Trigonal Mn3Co6Al2Sb from first principles

Mn3Co6Al2Sb was modelled from Mn3Co6Ga2Sb (P-3m1; itself made from Co2MnGa by substitution) by replacing Ga by Al.

The geometry is from PBE (420 eV cutoff) under symmetry constraints. Values from the machine-learned potential PET-OMat-S follow a separate relaxation.

Computing times, on virtual CPUs of a shared Intel Xeon (Granite Rapids) server
Method | k-points | One run
PBE | 10×10×4 | 2.3 min on 4 CPUs
PET-OMat-S | n/a | under 1 s on 1 CPU
One run is the wall time to compute the 12-atom cell from scratch, at fixed geometry with those k-points, plus any analysis of its bands, orbitals and charges, which differs between methods.

The density of states is a broadened average over interpolated bands, and can be 20% or more from the value at the Fermi level itself. The formation energy's elemental references include antiferromagnetic fcc Mn. Bulk Mn3Co6Al2Sb was computed with parallel spins. At its relaxed geometry under PBE, one antiparallel start ends about 40 meV per magnetic atom higher, and no other order was tried.

The crystal is trigonal (P-3m1). Its primitive cell in fractional coordinates:
a, b, c = 4.1, 4.1, 10.086 Å; α, β, γ = 90°, 90°, 120°
Mn 0.3333 0.6667 0.8218
Mn 0 0 0.5
Mn 0.6667 0.3333 0.1782
Co 0.6667 0.3333 0.9101
Co 0 0 0.7436
Co 0.3333 0.6667 0.5811
Co 0.6667 0.3333 0.4189
Co 0 0 0.2564
Co 0.3333 0.6667 0.0899
Al 0.6667 0.3333 0.6621
Al 0.3333 0.6667 0.3379
Sb 0 0 0

Property | Method and value
Formation energy (eV/atom) | PBE gives −0.272, PET-OMat-S gives −0.289
Spin moment per atom (μB) | PBE gives 1.17
Volume per atom (Å³) | PBE gives 12.23, PET-OMat-S gives 12.19
Bulk modulus (GPa) | PET-OMat-S gives 190
Density of states within 0.4 eV of E_F (states/eV per atom) | PBE gives 0.46

It has no band gap in PBE, and the states at the Fermi level are mainly Co d and Mn d.

At 0 K, PET-OMat-S finds no imaginary vibration in a supercell of 48 atoms.